Relaxed structures: In8N3P2As3

In In8N3P2As3, one P atom in 4 (site 2 of 2) was replaced by S or Se. All runs used one cell of 32 atoms, in which the atoms and the lattice relaxed.

S substituting for P (site 2 of 2) in In8N3P2As3 (Pm), 1 in 4, relaxed in r2SCAN:
32
Lattice="0 7.98 0 -6.8934 3.99 0.0579 4.4861 0 13.0211" pbc="T T T"
In 0.111 3.99 2.018
In 0.001 7.98 2.022
In -3.457 6.04 2.438
In -3.457 9.92 2.438
As 1.075 1.97 3.298
S -2.248 3.99 3.344
As 1.075 6.01 3.298
P -2.213 7.98 3.366
In 1.323 2.007 5.94
In 1.323 5.973 5.94
In -2.679 7.98 5.94
In -2.679 3.99 6.07
N 2.156 3.99 6.65
As -1.186 5.998 6.633
As -1.186 9.962 6.633
N 2.138 7.98 6.652
In 1.967 3.99 8.922
In 1.956 7.98 8.935
In -1.044 5.983 9.202
In -1.044 9.977 9.202
P 3.344 1.995 9.728
P 3.344 5.985 9.728
N -0.111 3.99 9.785
N -0.115 7.98 9.793
In -0.308 3.99 11.985
In -0.28 7.98 11.996
In 3.614 1.995 12.247
In 3.614 5.985 12.247
As 1.081 2.013 12.908
N -2.347 3.99 12.911
As 1.081 5.967 12.908
N -2.335 7.98 12.918

S substituting for P (site 2 of 2) in In8N3P2As3 (Pm), 1 in 4, relaxed in PBEsol:
32
Lattice="0 7.9458 0 -6.8689 3.9729 0.0596 4.4664 0 12.9674" pbc="T T T"
In 0.114 3.973 2.005
In 0.005 7.946 2
In -3.44 6.014 2.439
In -3.44 9.878 2.439
As 1.067 1.957 3.289
S -2.23 3.973 3.342
As 1.067 5.988 3.289
P -2.189 7.946 3.361
In 1.313 1.997 5.918
In 1.313 5.949 5.918
In -2.685 7.946 5.918
In -2.677 3.973 6.041
N 2.135 3.973 6.625
As -1.187 5.976 6.603
N 2.121 7.946 6.628
As -1.187 9.916 6.603
In 1.951 3.973 8.888
In 1.944 7.946 8.901
In -1.045 5.957 9.165
In -1.045 9.935 9.165
P 3.328 1.987 9.682
N -0.117 3.973 9.744
P 3.328 5.959 9.682
N -0.12 7.946 9.754
In -0.307 3.973 11.936
In -0.277 7.946 11.952
In 3.601 1.988 12.19
In 3.601 5.957 12.19
N -2.341 3.973 12.848
As 1.081 2.005 12.86
As 1.081 5.941 12.86
N -2.328 7.946 12.859

Se substituting for P (site 2 of 2) in In8N3P2As3 (Pm), 1 in 4, relaxed in r2SCAN:
32
Lattice="0 7.9968 0 -6.9123 3.9984 0.0613 4.4922 0 13.0537" pbc="T T T"
In 0.168 3.998 1.986
In -0.002 7.997 2.022
In -3.486 6.083 2.424
In -3.486 9.911 2.424
As 1.075 1.973 3.3
As 1.075 6.024 3.3
Se -2.22 3.998 3.4
P -2.222 7.997 3.368
In -2.695 7.997 5.949
In 1.317 2.016 5.954
In 1.317 5.981 5.954
In -2.703 3.998 6.188
N 2.158 3.998 6.664
As -1.193 6.019 6.664
N 2.118 7.997 6.691
As -1.193 9.974 6.664
In 1.966 3.998 8.944
In 1.945 7.997 8.97
In -1.051 5.999 9.232
In -1.051 9.995 9.232
P 3.347 1.998 9.749
P 3.347 5.999 9.749
N -0.117 3.998 9.811
N -0.123 7.997 9.82
In -0.317 3.998 12.014
In -0.277 7.997 12.015
In 3.62 1.998 12.271
In 3.62 5.998 12.271
As 1.079 2.016 12.928
N -2.359 3.998 12.943
As 1.079 5.981 12.928
N -2.334 7.997 12.929

Se substituting for P (site 2 of 2) in In8N3P2As3 (Pm), 1 in 4, relaxed in PBEsol:
32
Lattice="0 7.9617 0 -6.887 3.9809 0.0646 4.4691 0 12.9984" pbc="T T T"
In 0.18 3.981 1.969
In -0.002 7.962 2
In -3.469 6.051 2.427
In -3.469 9.872 2.427
As 1.067 1.959 3.29
As 1.067 6.003 3.29
Se -2.192 3.981 3.403
P -2.203 7.962 3.364
In 1.304 2.007 5.931
In 1.304 5.955 5.931
In -2.703 7.962 5.925
In -2.707 3.981 6.166
N 2.134 3.981 6.64
As -1.198 5.996 6.633
As -1.198 9.927 6.633
N 2.093 7.962 6.667
In 1.948 3.981 8.909
In 1.928 7.962 8.935
In -1.054 5.972 9.195
In -1.054 9.951 9.195
P 3.327 1.989 9.7
P 3.327 5.973 9.7
N -0.124 3.981 9.769
N -0.131 7.962 9.78
In -0.318 3.981 11.966
In -0.274 7.962 11.97
In 3.606 1.992 12.212
In 3.606 5.97 12.212
As 1.078 2.009 12.879
N -2.355 3.981 12.879
As 1.078 5.953 12.879
N -2.327 7.962 12.867
